Monoclinic Na2CeYSe4 from first principles

The starting structure is that of NaCeS2 (R-3m), with S replaced by Se and half of the Ce replaced by Y in one ordered arrangement.

We optimised the atoms and lattice with plane-wave PBEsol, keeping the symmetry. We then ran r2SCAN on the result. For comparison we relaxed it with the machine-learned potential SevenNet-0+D3(BJ).

Computing times, on virtual CPUs of a shared Intel Xeon (Granite Rapids) server
Method | k-points | One run
PBEsol | 7×7×4 | 36 s on 16 CPUs
r2SCAN | 7×7×4 | 7.3 min on 2 CPUs
HSEsol | 4×4×2 | 6.4 min on 4 CPUs
SevenNet-0+D3(BJ) | n/a | under 1 s on 1 CPU
One run is the wall time to compute the 8-atom cell from scratch, at fixed geometry with those k-points, plus any analysis of its bands, orbitals and charges, which differs between methods.

Bulk Na2CeYSe4 was computed with parallel spins. At its relaxed geometry under PBEsol, the lower of two antiparallel starts ends within 15 meV per magnetic atom, so the true order is left open.

The crystal is monoclinic (C2/m). Its primitive cell in POSCAR format:
Na2CeYSe4
1.0
6.9798 -2.0822 0.0485
6.9798 2.0822 0.0485
-1.296 0 7.1007
Na Se Y Ce
2 4 1 1
Direct
0.2488 0.2488 0.7524
0.7512 0.7512 0.2476
0.8819 0.8819 0.6349
0.6157 0.6157 0.8787
0.3843 0.3843 0.1213
0.1181 0.1181 0.3651
0 0 0
0.5 0.5 0.5

Na has 6 Se at 2.99 to 3.06 Å; Ce has 6 Se at 2.92 to 2.93 Å; Y has 6 Se at 2.86 Å.

At 0 K, SevenNet-0+D3(BJ) finds no imaginary vibration in a supercell of 64 atoms.

Band gap (eV): PBEsol gives 0.00, r2SCAN gives 0.21
Formation energy (eV/atom): PBEsol gives −1.631, SevenNet-0+D3(BJ) gives −1.698
Spin moment per atom (μB): PBEsol gives 0.12, r2SCAN gives 0.12
Volume per atom (Å³): PBEsol gives 25.83, SevenNet-0+D3(BJ) gives 25.56
Bulk modulus (GPa): SevenNet-0+D3(BJ) gives 41

It has no band gap in PBEsol.